ScZnSb (F-43m)

ScZnSb was built from ScPdSb (F-43m) by replacing Pd by Zn.

We optimised the atoms and lattice with plane-wave PBEsol in VASP, keeping the symmetry. For comparison we relaxed it with the machine-learned potential PET-OMat-S.

Computing times, on virtual CPUs of a shared Intel Xeon server
Method | k-points | One run
PBEsol (VASP) | 10×10×10 | 45 s on 1 CPU
PET-OMat-S | n/a | under 1 s on 1 CPU
One run is the wall time to compute the 3-atom cell from scratch, at fixed geometry with those k-points, plus any analysis of its bands, orbitals and charges, which differs between methods.

A machine-learned potential finds that this structure, once disturbed, distorts and gains at least 264 meV per atom. PBEsol: This metal's shear constants change too much with the k-mesh or smearing to give. The Fermi velocity is from interpolated bands, which at times puts it 10 to 20% too low. The density of states is a broadened average over interpolated bands, and can be 20% or more from the value at the Fermi level itself.

Formation energy (eV/atom): PBEsol gives −0.207, PET-OMat-S gives −0.173
Volume per atom (Å³): PBEsol gives 21.70, PET-OMat-S gives 22.84
Density of states at E_F (states/eV per atom): PBEsol gives 0.74
Highest phonon at Γ (cm⁻¹): PBEsol gives 193, PET-OMat-S gives 176
Mean Fermi velocity (10⁵ m/s): PBEsol gives 4.8

It has no band gap in PBEsol, and the states at the Fermi level are mainly Sc d.

At 0 K, PET-OMat-S finds almost no stiffness against one strain.

data_ScZnSb
_symmetry_space_group_name_H-M 'F-43m'
_symmetry_Int_Tables_number 216
_cell_length_a 6.386
_cell_length_b 6.386
_cell_length_c 6.386
_cell_angle_alpha 90
_cell_angle_beta 90
_cell_angle_gamma 90
loop_
_atom_site_label
_atom_site_fract_x
_atom_site_fract_y
_atom_site_fract_z
Sc1 0 0 0.5
Zn1 0.25 0.25 0.25
Sb1 0 0 0